Relaxed structures: CuAl5

Films of CuAl5 with (001) faces were cut to different thicknesses. Each has the bulk's composition, and bare surfaces. Indices refer to the conventional cell of the ordered crystal (P2/m). On the cubic axes of the simpler crystal in which Al and Cu aren't told apart, (001) is of the type {111}. The in-plane lattice was held at the bulk's, and all atoms relaxed.

The (001) surface of CuAl5 (P2/m), 6.7 Å film, relaxed in LDA (VASP):
6
Lattice="2.7927 0 0 0 4.8152 0 0 0 17.4753" pbc="T T F"
Al 0 1.538 6.406
Al 1.396 3.976 6.582
Al 1.396 2.218 8.738
Cu 0 4.625 8.738
Al 1.396 0.459 10.893
Al 0 2.898 11.069

The (001) surface of CuAl5 (P2/m), 13.3 Å film, relaxed in LDA (VASP):
12
Lattice="2.7927 0 0 0 4.8152 0 0 0 24.1291" pbc="T T F"
Al 0 1.984 6.215
Al 1.396 4.402 6.698
Al 1.396 2.149 8.616
Cu 0 4.516 8.896
Al 1.396 0.526 10.887
Al 0 2.932 10.926
Al 0 1.314 13.203
Al 1.396 3.719 13.242
Cu 0 4.545 15.233
Al 1.396 2.097 15.513
Al 1.396 4.659 17.431
Al 0 2.262 17.914

The (001) surface of CuAl5 (P2/m), 20.0 Å film, relaxed in LDA (VASP):
18
Lattice="2.7927 0 0 0 4.8152 0 0 0 30.7829" pbc="T T F"
Al 0 1.934 6.283
Al 1.396 4.352 6.745
Al 1.396 2.085 8.66
Cu 0 4.444 8.938
Al 1.396 0.465 10.903
Al 0 2.877 10.957
Al 0 1.251 13.175
Al 1.396 3.698 13.269
Al 1.396 2.028 15.391
Cu 0 4.435 15.391
Al 1.396 0.358 17.514
Al 0 2.805 17.608
Al 0 1.179 19.826
Al 1.396 3.59 19.88
Cu 0 4.427 21.845
Al 1.396 1.971 22.123
Al 1.396 4.519 24.038
Al 0 2.121 24.5
